Relaxed structures: Ta3W5

In Ta3W5, every Ta atom was replaced by Ti, V or Nb. Each began in the structure of Ta3W5, and the atoms and the lattice relaxed within its symmetry.

Ta3W5 (Im-3m), relaxed in LDA (GPAW):
{"group": "Im-3m", "cell": {"a": 6.339}, "sites": [["Ta", "6b", 0, 0, 0.5], ["W", "2a", 0, 0, 0], ["W", "8c", 0.25, 0.25, 0.25]]}

Ta3W5 (Im-3m), relaxed in SCAN (VASP):
{"group": "Im-3m", "cell": {"a": 6.379}, "sites": [["Ta", "6b", 0, 0, 0.5], ["W", "2a", 0, 0, 0], ["W", "8c", 0.25, 0.25, 0.25]]}

Ta3W5 (Im-3m), relaxed in OFR2 (VASP):
{"group": "Im-3m", "cell": {"a": 6.397}, "sites": [["Ta", "6b", 0, 0, 0.5], ["W", "2a", 0, 0, 0], ["W", "8c", 0.25, 0.25, 0.25]]}

Ti3W5 (Im-3m), relaxed in LDA (GPAW):
{"group": "Im-3m", "cell": {"a": 6.228}, "sites": [["Ti", "6b", 0, 0, 0.5], ["W", "2a", 0, 0, 0], ["W", "8c", 0.25, 0.25, 0.25]]}

Ti3W5 (Im-3m), relaxed in OFR2 (VASP):
{"group": "Im-3m", "cell": {"a": 6.3}, "sites": [["Ti", "6b", 0, 0, 0.5], ["W", "2a", 0, 0, 0], ["W", "8c", 0.25, 0.25, 0.25]]}

V3W5 (Im-3m), relaxed in LDA (GPAW):
{"group": "Im-3m", "cell": {"a": 6.112}, "sites": [["V", "6b", 0, 0, 0.5], ["W", "2a", 0, 0, 0], ["W", "8c", 0.25, 0.25, 0.25]]}

V3W5 (Im-3m), relaxed in OFR2 (VASP):
{"group": "Im-3m", "cell": {"a": 6.171}, "sites": [["V", "6b", 0, 0, 0.5], ["W", "2a", 0, 0, 0], ["W", "8c", 0.25, 0.25, 0.25]]}

Nb3W5 (Im-3m), relaxed in LDA (GPAW):
{"group": "Im-3m", "cell": {"a": 6.336}, "sites": [["Nb", "6b", 0, 0, 0.5], ["W", "2a", 0, 0, 0], ["W", "8c", 0.25, 0.25, 0.25]]}

Nb3W5 (Im-3m), relaxed in SCAN (VASP):
{"group": "Im-3m", "cell": {"a": 6.394}, "sites": [["Nb", "6b", 0, 0, 0.5], ["W", "2a", 0, 0, 0], ["W", "8c", 0.25, 0.25, 0.25]]}

Nb3W5 (Im-3m), relaxed in OFR2 (VASP):
{"group": "Im-3m", "cell": {"a": 6.396}, "sites": [["Nb", "6b", 0, 0, 0.5], ["W", "2a", 0, 0, 0], ["W", "8c", 0.25, 0.25, 0.25]]}

V3W5 (Im-3m), held on the lattice of Ta3W5, relaxed in r2SCAN (VASP):
{"group": "Im-3m", "cell": {"a": 6.426}, "sites": [["V", "6b", 0, 0, 0.5], ["W", "2a", 0, 0, 0], ["W", "8c", 0.25, 0.25, 0.25]]}

V3W5 (Im-3m), held on the lattice of Ta3W5, relaxed in PBEsol (VASP):
{"group": "Im-3m", "cell": {"a": 6.389}, "sites": [["V", "6b", 0, 0, 0.5], ["W", "2a", 0, 0, 0], ["W", "8c", 0.25, 0.25, 0.25]]}

V3W5 (Im-3m), held on the lattice of Ta3W5, relaxed in LDA (GPAW):
{"group": "Im-3m", "cell": {"a": 6.339}, "sites": [["V", "6b", 0, 0, 0.5], ["W", "2a", 0, 0, 0], ["W", "8c", 0.25, 0.25, 0.25]]}

V3W5 (Im-3m), held on the lattice of Ta3W5, relaxed in OFR2 (VASP):
{"group": "Im-3m", "cell": {"a": 6.397}, "sites": [["V", "6b", 0, 0, 0.5], ["W", "2a", 0, 0, 0], ["W", "8c", 0.25, 0.25, 0.25]]}
